Relaxed structures: SnGe

Hydrostatic pressure was applied to SnGe. The atoms and the lattice relaxed at each pressure.

SnGe (F-43m), at 1.5 GPa, relaxed in PBE:
{"group": "F-43m", "cell": {"a": 6.152}, "sites": [["Ge", "4d", 0.25, 0.25, 0.75], ["Sn", "4b", 0, 0, 0.5]]}

SnGe (F-43m), at 3 GPa, relaxed in PBE:
{"group": "F-43m", "cell": {"a": 6.098}, "sites": [["Ge", "4d", 0.25, 0.25, 0.75], ["Sn", "4b", 0, 0, 0.5]]}

SnGe (F-43m), at 4.5 GPa, relaxed in PBE:
{"group": "F-43m", "cell": {"a": 6.049}, "sites": [["Ge", "4d", 0.25, 0.25, 0.75], ["Sn", "4b", 0, 0, 0.5]]}

SnGe (F-43m), at 6 GPa, relaxed in PBE:
{"group": "F-43m", "cell": {"a": 6.006}, "sites": [["Ge", "4d", 0.25, 0.25, 0.75], ["Sn", "4b", 0, 0, 0.5]]}
